Computed properties of Cs2InYBrCl5 (I4mm)

Cs2InYBrCl5 was derived from Cs2InBiCl6 (Fm-3m) by replacing 16.7% of the Cl by Br in an ordered pattern, then replacing Bi by Y.

Method
The geometry is from PBE (Quantum ESPRESSO, 50 Ry cutoff) under symmetry constraints. Values from the machine-learned potential PET-OMat-S follow a separate relaxation.

Computing times, on virtual CPUs of a shared server
Method | k-points | One run
PBE (Quantum ESPRESSO) | 4×4×4 | 4.1 min on 2 CPUs
PET-OMat-S | n/a | under 1 s on 1 CPU
One run is the wall time to compute the 10-atom cell from scratch, at fixed geometry with those k-points, plus any analysis of its bands, orbitals and charges, which differs between methods.

A machine-learned potential finds that this structure, once disturbed, distorts and gains at least 13 meV per atom. The formation energy's elemental references include the Br2 molecule.

Structure
{"space_group": "I4mm (No. 107)", "abc_angstrom": [8.092, 8.092, 11.83], "angles": [90, 90, 90], "sites": [["Br", "2a", 0, 0, 0.7697], ["Cl", "8c", 0.2307, 0.2307, 0.014], ["Cl", "2a", 0, 0, 0.2326], ["In", "2a", 0, 0, 0.4924], ["Cs", "4b", 0, 0.5, 0.2203], ["Y", "2a", 0, 0, 0.0087]]}

Cs has 2 Br at 4.09 and 6 Cl at 3.77 to 4.05 Å; Y has 1 Br at 2.83 and 5 Cl at 2.64 to 2.65 Å; In has 1 Br at 3.28 and 5 Cl at 3.07 to 3.09 Å.

Properties
Property | Method and value
Band gap (eV) | PBE gives 3.46
Formation energy (eV/atom) | PBE gives −1.944, PET-OMat-S gives −2.053
Volume per atom (Å³) | PBE gives 38.73, PET-OMat-S gives 38.68

In PBE the gap is direct; the valence edge is mainly In s and Cl p; the conduction edge is mainly Y d and In p.

Stability
At 0 K, PET-OMat-S finds it unstable, with imaginary vibration at the zone centre (down to 32i cm⁻¹).